Crystal record: Ba2Al7Si (P-4m2)

This crystal was modelled from Ba2Al7Ge (P-4m2) by replacing Ge by Si.

Structure relaxed by r2SCAN in a DFT program. Relaxed separately: PBEsol and the machine-learned potential PET-OMat-S.

Computing times, on virtual CPUs of a shared AMD EPYC server
Method | k-points | One run
r2SCAN | 8×8×3 | 50 s on 1 CPU
PBEsol | 8×8×3 | 26 s on 1 CPU
r2SCAN+SOC | 8×8×3 | 69 s on 1 CPU
HSE06 | 8×8×3 | 60 s on 4 CPUs
PET-OMat-S | n/a | under 1 s on 1 CPU
One run is the wall time to compute the 10-atom cell from scratch, at fixed geometry with those k-points, plus any analysis of its bands, orbitals and charges, which differs between methods.

The resistivity is only the part that phonons cause in a perfect, ordered crystal, by the Boltzmann equation with harmonic phonons and no thermal expansion. In tests, half of 74 compounds measured 1.1 to 2 times r2SCAN's value, or 1.2 to 2.1 times PBEsol's, in part from their defects. A quarter measured more, carbides often several times as much, and a few about a third less than was computed. The mean over directions is the inverse of the mean conductivity, and is near a polycrystal's value.

The crystal is tetragonal (P-4m2). Its primitive cell in extended XYZ format, in Å:
10
Lattice="4.5972 0 0 0 4.5972 0 0 0 11.0319" pbc="T T T"
Al 0 0 0
Al 2.299 2.299 0
Al 2.299 2.299 5.516
Al 0 2.299 6.863
Al 2.299 0 4.169
Al 0 2.299 9.575
Al 2.299 0 1.456
Si 0 0 5.516
Ba 0 2.299 2.811
Ba 2.299 0 8.221

Property | Method and value
Formation energy (eV/atom) | r2SCAN gives −0.260, PBEsol gives −0.244, PET-OMat-S gives −0.215
Volume per atom (Å³) | r2SCAN gives 23.32, PBEsol gives 22.59, PET-OMat-S gives 23.45
Resistivity from phonons at 300 K (mean over directions), in μΩ cm | r2SCAN gives 31.1, PBEsol gives 28.0
Bulk modulus (GPa) | PBEsol gives 57, PET-OMat-S gives 52

It has no band gap in r2SCAN, and the states at the Fermi level are mainly Al p. It has none in HSE06 either.

At 0 K, r2SCAN finds no imaginary vibration in a supercell of 180 atoms.